Crystal record: Ba2MnIn2O6 (R-3m)

Ba2MnIn2O6 was derived from Ba2MnB2O6 (R-3m) by replacing B by In.

How was it computed?
Structure relaxed by PBEsol in the program VASP. Also run on that structure: the hybrid HSE06 (VASP) and OFR2 (VASP). Relaxed separately: the machine-learned potential SevenNet-l3i5.

Computing times, on virtual CPUs of a shared Intel Xeon server
Method | k-points | One run
PBEsol (VASP) | 7×7×7 | not given
OFR2 (VASP) | 7×7×7 | not given
r2SCAN+rVV10 (VASP) | 7×7×7 | not given
HSE06 (VASP) | 4×4×4 | not given
SevenNet-l3i5 | n/a | 1 s on 1 CPU
PBEsol+DMFT (w2dynamics) | 8×8×8 | 12 min on 8 CPUs
One run is the wall time to compute the 11-atom cell from scratch, at fixed geometry with those k-points, plus any analysis of its bands, orbitals and charges, which differs between methods. DMFT's k-points and times are for primitive cells, which can have fewer atoms, and one run covers its bands and all the iterations of its loop.

A machine-learned potential finds that this structure, once disturbed, distorts and gains at least 207 meV per atom. The formation energy's elemental references include antiferromagnetic fcc Mn. OFR2 is an orbital-free form of r2SCAN, made for metals, which takes the density's Laplacian in place of the kinetic energy density. OFR2 typically makes a semiconductor's gap 1.0 eV too narrow. The spins were started parallel, and another order may lie lower.

Where are the atoms?
The crystal is trigonal (R-3m). Its primitive cell in extended XYZ format, in Å:
11
Lattice="3.0632 1.7686 5.5621 -3.0632 1.7686 5.5621 0 -3.5371 5.5621" pbc="T T T"
In 0 0 7.013
In 0 0 9.673
O 1.772 -1.023 9.925
O -1.772 1.023 6.761
O 0 2.046 9.925
O 0 -2.046 6.761
O -1.772 -1.023 9.925
O 1.772 1.023 6.761
Mn 0 0 0
Ba 0 0 3.404
Ba 0 0 13.282

What is known of its stability?
At 0 K, SevenNet-l3i5 finds it unstable, with imaginary vibration at the zone centre (down to 153i cm⁻¹).

What does the calculation predict?
Property | Method and value
Band gap (eV) | PBEsol gives 0.18, HSE06 gives 0.75, OFR2 gives 0.37
Formation energy (eV/atom) | PBEsol gives −1.795
Spin moment per atom (μB) | PBEsol gives 0.27, HSE06 gives 0.27, OFR2 gives 0.27
Volume per atom (Å³) | PBEsol gives 16.44, SevenNet-l3i5 gives 18.56

The PBEsol gap is so narrow that the bands may be crossed or inverted. Dynamical mean-field theory (PBEsol+DMFT in w2dynamics; U = 6.8 eV and J = 0.76 eV on Mn d; a static U of 8 eV on O p) describes the paramagnet at 600 K. Such results depend on U and J, and a gap is typically 0.6 eV off. The paramagnet is an insulator, whose states are 9% Mn d just below the gap and 56% just above. It has a gap of about 0.8 eV and unscreened d moments of up to 3.1 μB.